Relaxed structures: Ti7NiSi8

Biaxial strain was applied to Ti7NiSi8 in the (001) plane. Positive strain is tensile. Indices refer to the conventional cell of the ordered crystal (Pm). The atoms and the rest of the lattice relaxed, so that the only stress is the imposed one.

Ti7NiSi8 (Pm), relaxed in r2SCAN (VASP):
{"group": "Pm", "cell": {"a": 6.375, "b": 3.634, "c": 9.978, "beta": 92.13}, "sites": [["Ni", "1a", 0.6596, 0, 0.7135], ["Si", "1a", 0.0215, 0, 0.8125], ["Si", "1a", 0.0592, 0, 0.3223], ["Si", "1a", 0.5338, 0, 0.9261], ["Si", "1a", 0.5567, 0, 0.4317], ["Si", "1b", 0.4512, 0.5, 0.0698], ["Si", "1b", 0.5035, 0.5, 0.5871], ["Si", "1b", 0.9165, 0.5, 0.6688], ["Si", "1b", 0.9613, 0.5, 0.1753], ["Ti", "1a", 0.1686, 0, 0.0555], ["Ti", "1a", 0.1989, 0, 0.5672], ["Ti", "1a", 0.6741, 0, 0.1849], ["Ti", "1b", 0.3042, 0.5, 0.8121], ["Ti", "1b", 0.3392, 0.5, 0.3171], ["Ti", "1b", 0.816, 0.5, 0.9341], ["Ti", "1b", 0.8357, 0.5, 0.422]]}

Ti7NiSi8 (Pm), -2.4% biaxial strain in the (001) plane, relaxed in r2SCAN (VASP):
{"group": "Pm", "cell": {"a": 6.221, "b": 3.547, "c": 10.181, "beta": 92.32}, "sites": [["Ni", "1a", 0.6537, 0, 0.7242], ["Si", "1a", 0.0216, 0, 0.8104], ["Si", "1a", 0.0612, 0, 0.321], ["Si", "1a", 0.5332, 0, 0.9302], ["Si", "1a", 0.5585, 0, 0.4298], ["Si", "1b", 0.4473, 0.5, 0.0693], ["Si", "1b", 0.5114, 0.5, 0.586], ["Si", "1b", 0.9087, 0.5, 0.6669], ["Si", "1b", 0.96, 0.5, 0.1764], ["Ti", "1a", 0.1619, 0, 0.0535], ["Ti", "1a", 0.1983, 0, 0.5664], ["Ti", "1a", 0.67, 0, 0.1854], ["Ti", "1b", 0.3111, 0.5, 0.8096], ["Ti", "1b", 0.3426, 0.5, 0.313], ["Ti", "1b", 0.8197, 0.5, 0.9366], ["Ti", "1b", 0.8408, 0.5, 0.4214]]}

Ti7NiSi8 (Pm), -2.4% biaxial strain in the (001) plane, relaxed in PBEsol (VASP):
{"group": "Pm", "cell": {"a": 6.164, "b": 3.539, "c": 10.128, "beta": 92.37}, "sites": [["Ni", "1a", 0.6532, 0, 0.7224], ["Si", "1a", 0.0232, 0, 0.8116], ["Si", "1a", 0.0618, 0, 0.3216], ["Si", "1a", 0.5334, 0, 0.93], ["Si", "1a", 0.5594, 0, 0.4292], ["Si", "1b", 0.4471, 0.5, 0.0706], ["Si", "1b", 0.508, 0.5, 0.5859], ["Si", "1b", 0.9099, 0.5, 0.666], ["Si", "1b", 0.9595, 0.5, 0.1755], ["Ti", "1a", 0.1619, 0, 0.0541], ["Ti", "1a", 0.1966, 0, 0.5668], ["Ti", "1a", 0.6701, 0, 0.1856], ["Ti", "1b", 0.3114, 0.5, 0.8101], ["Ti", "1b", 0.3431, 0.5, 0.3138], ["Ti", "1b", 0.82, 0.5, 0.936], ["Ti", "1b", 0.8414, 0.5, 0.421]]}

Ti7NiSi8 (Pm), -1.2% biaxial strain in the (001) plane, relaxed in r2SCAN (VASP):
{"group": "Pm", "cell": {"a": 6.298, "b": 3.59, "c": 10.082, "beta": 92.26}, "sites": [["Ni", "1a", 0.6559, 0, 0.7197], ["Si", "1a", 0.0215, 0, 0.8112], ["Si", "1a", 0.0604, 0, 0.3216], ["Si", "1a", 0.5333, 0, 0.9285], ["Si", "1a", 0.5578, 0, 0.4305], ["Si", "1b", 0.4491, 0.5, 0.0696], ["Si", "1b", 0.5084, 0.5, 0.5865], ["Si", "1b", 0.9118, 0.5, 0.6677], ["Si", "1b", 0.9606, 0.5, 0.1758], ["Ti", "1a", 0.165, 0, 0.0544], ["Ti", "1a", 0.199, 0, 0.5667], ["Ti", "1a", 0.672, 0, 0.1851], ["Ti", "1b", 0.308, 0.5, 0.8107], ["Ti", "1b", 0.341, 0.5, 0.315], ["Ti", "1b", 0.8178, 0.5, 0.9353], ["Ti", "1b", 0.8384, 0.5, 0.4215]]}

Ti7NiSi8 (Pm), -1.2% biaxial strain in the (001) plane, relaxed in PBEsol (VASP):
{"group": "Pm", "cell": {"a": 6.239, "b": 3.583, "c": 10.03, "beta": 92.31}, "sites": [["Ni", "1a", 0.6558, 0, 0.718], ["Si", "1a", 0.0231, 0, 0.8126], ["Si", "1a", 0.0609, 0, 0.3222], ["Si", "1a", 0.5334, 0, 0.9282], ["Si", "1a", 0.5585, 0, 0.4298], ["Si", "1b", 0.4489, 0.5, 0.0708], ["Si", "1b", 0.505, 0.5, 0.5864], ["Si", "1b", 0.9129, 0.5, 0.667], ["Si", "1b", 0.9602, 0.5, 0.1748], ["Ti", "1a", 0.1652, 0, 0.0552], ["Ti", "1a", 0.1972, 0, 0.5672], ["Ti", "1a", 0.6723, 0, 0.1851], ["Ti", "1b", 0.3083, 0.5, 0.8112], ["Ti", "1b", 0.3414, 0.5, 0.3157], ["Ti", "1b", 0.818, 0.5, 0.9347], ["Ti", "1b", 0.839, 0.5, 0.4211]]}

Ti7NiSi8 (Pm), +1.2% biaxial strain in the (001) plane, relaxed in r2SCAN (VASP):
{"group": "Pm", "cell": {"a": 6.451, "b": 3.678, "c": 9.863, "beta": 91.8}, "sites": [["Ni", "1a", 0.6676, 0, 0.701], ["Si", "1a", 0.023, 0, 0.8149], ["Si", "1a", 0.0563, 0, 0.3231], ["Si", "1a", 0.5357, 0, 0.9222], ["Si", "1a", 0.5546, 0, 0.4338], ["Si", "1b", 0.4544, 0.5, 0.07], ["Si", "1b", 0.4928, 0.5, 0.5872], ["Si", "1b", 0.9264, 0.5, 0.6712], ["Si", "1b", 0.9615, 0.5, 0.1751], ["Ti", "1a", 0.1731, 0, 0.0574], ["Ti", "1a", 0.1956, 0, 0.5676], ["Ti", "1a", 0.676, 0, 0.1851], ["Ti", "1b", 0.3, 0.5, 0.8145], ["Ti", "1b", 0.3363, 0.5, 0.3194], ["Ti", "1b", 0.8147, 0.5, 0.9328], ["Ti", "1b", 0.8322, 0.5, 0.4245]]}

Ti7NiSi8 (Pm), +1.2% biaxial strain in the (001) plane, relaxed in PBEsol (VASP):
{"group": "Pm", "cell": {"a": 6.391, "b": 3.67, "c": 9.815, "beta": 91.89}, "sites": [["Ni", "1a", 0.668, 0, 0.7005], ["Si", "1a", 0.0243, 0, 0.8163], ["Si", "1a", 0.0565, 0, 0.3236], ["Si", "1a", 0.5352, 0, 0.9219], ["Si", "1a", 0.5547, 0, 0.4325], ["Si", "1b", 0.4541, 0.5, 0.0713], ["Si", "1b", 0.4919, 0.5, 0.5877], ["Si", "1b", 0.9266, 0.5, 0.6704], ["Si", "1b", 0.9611, 0.5, 0.1739], ["Ti", "1a", 0.1734, 0, 0.0584], ["Ti", "1a", 0.1946, 0, 0.5682], ["Ti", "1a", 0.6767, 0, 0.1848], ["Ti", "1b", 0.3002, 0.5, 0.8149], ["Ti", "1b", 0.336, 0.5, 0.3199], ["Ti", "1b", 0.8141, 0.5, 0.9319], ["Ti", "1b", 0.8326, 0.5, 0.4237]]}

Ti7NiSi8 (Pm), +2.4% biaxial strain in the (001) plane, relaxed in r2SCAN (VASP):
{"group": "Pm", "cell": {"a": 6.527, "b": 3.721, "c": 9.757, "beta": 91.67}, "sites": [["Ni", "1a", 0.6747, 0, 0.692], ["Si", "1a", 0.0225, 0, 0.8168], ["Si", "1a", 0.0535, 0, 0.3243], ["Si", "1a", 0.5355, 0, 0.9195], ["Si", "1a", 0.5525, 0, 0.4351], ["Si", "1b", 0.4564, 0.5, 0.0703], ["Si", "1b", 0.4883, 0.5, 0.5886], ["Si", "1b", 0.9358, 0.5, 0.6718], ["Si", "1b", 0.9614, 0.5, 0.1746], ["Ti", "1a", 0.1766, 0, 0.0592], ["Ti", "1a", 0.1969, 0, 0.5686], ["Ti", "1a", 0.6779, 0, 0.185], ["Ti", "1b", 0.2948, 0.5, 0.8161], ["Ti", "1b", 0.3331, 0.5, 0.3207], ["Ti", "1b", 0.8117, 0.5, 0.9308], ["Ti", "1b", 0.8285, 0.5, 0.4266]]}

Ti7NiSi8 (Pm), +2.4% biaxial strain in the (001) plane, relaxed in PBEsol (VASP):
{"group": "Pm", "cell": {"a": 6.467, "b": 3.714, "c": 9.711, "beta": 91.81}, "sites": [["Ni", "1a", 0.6751, 0, 0.6922], ["Si", "1a", 0.0234, 0, 0.8181], ["Si", "1a", 0.0538, 0, 0.3247], ["Si", "1a", 0.5347, 0, 0.9189], ["Si", "1a", 0.5526, 0, 0.4337], ["Si", "1b", 0.4561, 0.5, 0.0716], ["Si", "1b", 0.4887, 0.5, 0.5895], ["Si", "1b", 0.9348, 0.5, 0.6708], ["Si", "1b", 0.9613, 0.5, 0.1733], ["Ti", "1a", 0.1769, 0, 0.0603], ["Ti", "1a", 0.1964, 0, 0.5692], ["Ti", "1a", 0.6789, 0, 0.1845], ["Ti", "1b", 0.2946, 0.5, 0.8168], ["Ti", "1b", 0.3329, 0.5, 0.3213], ["Ti", "1b", 0.8109, 0.5, 0.9299], ["Ti", "1b", 0.829, 0.5, 0.4252]]}

Ti7NiSi8 (Pm), +2.4% biaxial strain in the (001) plane, other dimensions held, relaxed in r2SCAN (VASP):
{"group": "Pm", "cell": {"a": 6.528, "b": 3.721, "c": 9.978, "beta": 92.19}, "sites": [["Ni", "1a", 0.664, 0, 0.7056], ["Si", "1a", 0.0216, 0, 0.8138], ["Si", "1a", 0.0571, 0, 0.3232], ["Si", "1a", 0.5346, 0, 0.9234], ["Si", "1a", 0.5549, 0, 0.4334], ["Si", "1b", 0.4538, 0.5, 0.0697], ["Si", "1b", 0.497, 0.5, 0.5878], ["Si", "1b", 0.9246, 0.5, 0.6702], ["Si", "1b", 0.9615, 0.5, 0.1749], ["Ti", "1a", 0.1727, 0, 0.057], ["Ti", "1a", 0.1999, 0, 0.5678], ["Ti", "1a", 0.676, 0, 0.1851], ["Ti", "1b", 0.2994, 0.5, 0.8138], ["Ti", "1b", 0.3365, 0.5, 0.3188], ["Ti", "1b", 0.8138, 0.5, 0.9323], ["Ti", "1b", 0.8325, 0.5, 0.4233]]}

Ti7NiSi8 (Pm), +2.4% biaxial strain in the (001) plane, other dimensions held, relaxed in PBEsol (VASP):
{"group": "Pm", "cell": {"a": 6.467, "b": 3.714, "c": 9.928, "beta": 92.24}, "sites": [["Ni", "1a", 0.6646, 0, 0.7045], ["Si", "1a", 0.0231, 0, 0.8154], ["Si", "1a", 0.0572, 0, 0.3236], ["Si", "1a", 0.5343, 0, 0.9231], ["Si", "1a", 0.5551, 0, 0.4322], ["Si", "1b", 0.4538, 0.5, 0.0711], ["Si", "1b", 0.4953, 0.5, 0.5881], ["Si", "1b", 0.9246, 0.5, 0.6695], ["Si", "1b", 0.9613, 0.5, 0.1737], ["Ti", "1a", 0.1732, 0, 0.0581], ["Ti", "1a", 0.1982, 0, 0.5682], ["Ti", "1a", 0.6769, 0, 0.1848], ["Ti", "1b", 0.2997, 0.5, 0.8144], ["Ti", "1b", 0.3363, 0.5, 0.3194], ["Ti", "1b", 0.8135, 0.5, 0.9315], ["Ti", "1b", 0.8329, 0.5, 0.4225]]}
